Co8N (Fm-3m)

The starting structure is a calculated one from the Open Quantum Materials Database.

Method
Structure relaxed by PBEsol in our DFT code. Also run on that structure: the hybrid HSE06 (our DFT code) and r2SCAN (VASP). Relaxed separately: the machine-learned potential SevenNet-l3i5.

Computing times, on virtual CPUs of a shared AMD EPYC server
Method | k-points | One run
PBEsol (our DFT code) | 7×7×7 | 28 s on 1 CPU
r2SCAN (VASP) | 7×7×7 | not given
HSE06 (our DFT code) | 7×7×7 | 35 s on 12 CPUs
SevenNet-l3i5 | n/a | under 1 s on 1 CPU
PBEsol+DMFT (w2dynamics) | 8×8×8 | not given
One run is the wall time to compute the 9-atom cell from scratch, at fixed geometry with those k-points, plus any analysis of its bands, orbitals and charges, which differs between methods. DMFT's k-points and times are for primitive cells, which can have fewer atoms, and one run covers its bands and all the iterations of its loop.

HSE06 tends to make a metal's bands too wide and its moments too large, so a GGA is often nearer to measurement. The density of states is a broadened average over interpolated bands, and can be 20% or more from the value at the Fermi level itself. Bulk Co8N was computed with parallel spins. At its relaxed geometry under PBEsol, the lower of two antiparallel starts ends about 60 meV per magnetic atom higher, and no other order was tried.

Structure
The crystal is cubic (Fm-3m). Its primitive cell in fractional coordinates:
a, b, c = 5.014, 5.014, 5.014 Å; α, β, γ = 60°, 60°, 60°
N 0 0 0
Co 0.25 0.25 0.25
Co 0.75 0.75 0.75
Co 0.7408 0.2592 0.2592
Co 0.2592 0.7408 0.7408
Co 0.2592 0.7408 0.2592
Co 0.7408 0.2592 0.7408
Co 0.2592 0.2592 0.7408
Co 0.7408 0.7408 0.2592

Stability
At 0 K, SevenNet-l3i5 finds no imaginary vibration in a supercell of 72 atoms.

Properties
Formation energy (eV/atom): PBEsol gives 0.000, SevenNet-l3i5 gives 0.007
Spin moment per atom (μB): PBEsol gives 1.22, HSE06 gives 1.54, r2SCAN gives 1.47
Volume per atom (Å³): PBEsol gives 9.90, SevenNet-l3i5 gives 10.43
Bulk modulus (GPa): SevenNet-l3i5 gives 175
Density of states within 0.4 eV of E_F (states/eV per atom): PBEsol gives 1.08, HSE06 gives 0.40, r2SCAN gives 0.85

It has no band gap in PBEsol, and the states at the Fermi level are mainly Co d. It has none in HSE06 either. The hybrid HSE12s in our DFT code has no result, as its electronic state failed the program's own checks. Dynamical mean-field theory (PBEsol+DMFT in w2dynamics; U = 8.1 eV and J = 0.88 eV on Co d; a static U of 6 eV on N p) describes the paramagnet at 600 K. Such results depend on U and J, and some true Mott insulators stay metals. The paramagnet is a metal whose quasiparticles are damped, so its mass enhancement is rough. It has a mass enhancement of 2.4 and unscreened d moments of up to 1.2 μB.